Computed properties of C4H7BrAtNS2 (Cc)

This crystal was derived from C4H7BrINS2 (Cc) by replacing I by At.

How was it computed?
Our DFT code relaxed the cell in HSE06, with our DFT code's soft PAW datasets, plane waves to 620 eV, Gaussian smearing of 0.02 eV, and energies, forces and stresses corrected to twice the k-points along each axis by r2SCAN's change. A copy was also relaxed with r2SCAN (our DFT code).

Computing times, on virtual CPUs of a shared Intel Xeon server
Method | k-points | One run
HSE06 (our DFT code) | 4×4×2 | 4 min on 8 CPUs
r2SCAN (our DFT code) | 4×4×2 | 2.9 min on 2 CPUs
r2SCAN+SOC (our DFT code) | 4×4×2 | 8.6 min on 6 CPUs
SCAN0 (VASP) | 2×2×1 | not given
One run is the wall time to compute the 32-atom cell from scratch, at fixed geometry with those k-points, plus any analysis of its bands, orbitals and charges, which differs between methods. Semilocal runs correct the energies, forces and stresses of HSE06 (our DFT code) for a coarse k-mesh, and a single run's time leaves them out.

The formation energy's elemental references include the Br2 molecule, diamond-cubic C and the S8 molecule. Spin-orbit coupling splits the 6p bands of At by 2 eV or more, so the gaps, masses and densities of states of a method without it are rough.

What does the calculation predict?
Property | HSE06 | r2SCAN
Band gap (eV) | 3.46 | 2.68
Formation energy (eV/atom) | −0.187 | −0.191
Volume per atom (Å³) | 17.33 | 15.17
Harmonic-mean electron mass (m_e) | 3.104 | 3.885

In HSE06 the gap is indirect.

What is known of its stability?
At 0 K, the machine-learned potential PET-MAD-S 1.6 finds a vibration that is very soft or unstable.

Where are the atoms?
data_C4H7BrAtNS2
_symmetry_space_group_name_H-M 'Cc'
_symmetry_Int_Tables_number 9
_cell_length_a 17.01
_cell_length_b 6.029
_cell_length_c 13.497
_cell_angle_alpha 90
_cell_angle_beta 126.76
_cell_angle_gamma 90
loop_
_atom_site_label
_atom_site_fract_x
_atom_site_fract_y
_atom_site_fract_z
H1 0.0012 0.4586 0.4679
H2 0.4083 0.0701 0.4752
H3 0.0331 0.1557 0.5991
H4 0.4913 0.1545 0.1589
H5 0.3492 0.0624 0.2462
H6 0.3883 0.1922 0.7215
H7 0.2639 0.1563 0.6652
C1 0.3207 0.6358 0.3679
C2 0.4401 0.0836 0.9703
C3 0.472 0.24 0.0761
C4 0.3399 0.117 0.74
N1 0.3649 0.1985 0.8563
S1 0.2285 0.4885 0.2455
S2 0.3668 0.4181 0.0196
Br1 0.0653 0.0463 0.905
At1 0.1543 0.2264 0.3323